Relaxed structures: HfSn3S8

Biaxial strain was applied to a sheet of HfSn3S8 in its plane. Positive strain is tensile. Only the atoms relaxed in the strained cells.

A sheet of HfSn3S8, -1% biaxial strain in its plane, relaxed in PBEsol (VASP):
12
Lattice="7.2039 0 0 -3.6019 6.2387 0 0 0 15.8997" pbc="T T F"
S 1.817 1.031 6.458
S 5.387 1.031 6.458
S 0 4.177 6.458
S 3.602 4.159 6.475
Sn 0 0 7.95
Hf 3.602 0 7.95
Sn -1.801 3.119 7.95
Sn 1.801 3.119 7.95
S 0 2.08 9.425
S 3.602 2.062 9.441
S -1.785 5.208 9.441
S 1.785 5.208 9.441

A sheet of HfSn3S8, +1% biaxial strain in its plane, relaxed in PBEsol (VASP):
12
Lattice="7.3494 0 0 -3.6747 6.3648 0 0 0 15.8997" pbc="T T F"
S 1.853 1.052 6.49
S 5.497 1.052 6.49
S 3.675 4.243 6.501
S 0 4.261 6.49
Sn 0 0 7.95
Hf 3.675 0 7.95
Sn -1.837 3.182 7.95
Sn 1.837 3.182 7.95
S 0 2.122 9.398
S 3.675 2.104 9.409
S -1.822 5.313 9.409
S 1.822 5.313 9.409

A sheet of HfSn3S8, +2% biaxial strain in its plane, relaxed in PBEsol (VASP):
12
Lattice="7.4222 0 0 -3.7111 6.4278 0 0 0 15.8997" pbc="T T F"
S 1.871 1.062 6.507
S 5.551 1.062 6.507
S 0 4.303 6.507
S 3.711 4.285 6.515
Sn 0 0 7.95
Hf 3.711 0 7.95
Sn -1.856 3.214 7.95
Sn 1.856 3.214 7.95
S 0 2.143 9.385
S 3.711 2.125 9.393
S -1.84 5.365 9.393
S 1.84 5.365 9.393
